Trigonal MgNi3CuP10 from first principles

The starting structure is that of Cu4SnP10 (R3m), with the Cu on one of its sites replaced by Ni, and Sn replaced by Mg.

Method
VASP relaxed the atoms and the lattice in PBE, with PBE PAW potentials (Mg, P, Ni_pv, Cu), a 520 eV cutoff, Gaussian smearing of 0.1 eV and 5×5×5 k-points along the computed cell's own vectors. The spins are collinear and spin–orbit coupling is left out, so no moment has an orbital part. An atom's moment is the part within a sphere round it, so the atoms' moments needn't add up to the cell's.

Computing times, on virtual CPUs of a shared Intel Xeon server
Method | k-points | Work | Runs | Total CPU time
PBE (VASP) | 5×5×5 | 1 cell of 15 atoms, relaxed | 7 | 96 min
A total includes any relaxation, mostly from another method's geometry, and further runs for band edges, spin states, other properties or references, whose cells and meshes can differ.

The PBE formation energy is against the pure elements, each relaxed by the same method, and has no fitted corrections. In a test on known compounds, such values lay typically 0.05 eV per atom from measured enthalpies, and over 0.18 in one case of ten. It doesn't show whether the crystal is stable against other compounds.

Results
Property | Method and value
Net spin moment of the 15-atom cell | PBE gives 0.00 μB
Formation energy | PBE gives −0.128 eV/atom
Volume | PBE gives 17.33 Å³ per atom

In PBE the state given has no atom with a moment of 0.1 μB or more, and no gap or one of under 0.1 eV. Its spins started with sizes of 1.5 μB on Ni. The crystal was first relaxed from a start with parallel spins, and one other pattern of signs was then tried at that geometry. That ended with much the same moments as the first. An order that wasn't tried may lie lower. The relaxation kept the symmetry of the atoms and their starting spins. Any distortions of under 0.02 Å were then averaged out.

Structure
The crystal is trigonal (R3m). Its 15-atom cell in fractional coordinates:
a, b, c = 7.22, 7.22, 7.22 Å; α, β, γ = 58.99°, 58.99°, 58.99°
Mg 0.4289 0.4289 0.4289
P 0.0036 0.0036 0.4879
P 0.0036 0.4879 0.0036
P 0.8724 0.8724 0.8724
P 0.8713 0.8713 0.3788
P 0.0073 0.4971 0.4971
P 0.4879 0.0036 0.0036
P 0.8713 0.3788 0.8713
P 0.3788 0.8713 0.8713
P 0.4971 0.0073 0.4971
P 0.4971 0.4971 0.0073
Ni 0.8672 0.3804 0.3804
Ni 0.3804 0.3804 0.8672
Ni 0.3804 0.8672 0.3804
Cu 0.9974 0.9974 0.9974

Spin moments in μB, in the same order of atoms:
PBE: 0.00 0.00 0.00 0.00 0.00 0.00 0.00 0.00 0.00 0.00 0.00 0.00 0.00 0.00 0.00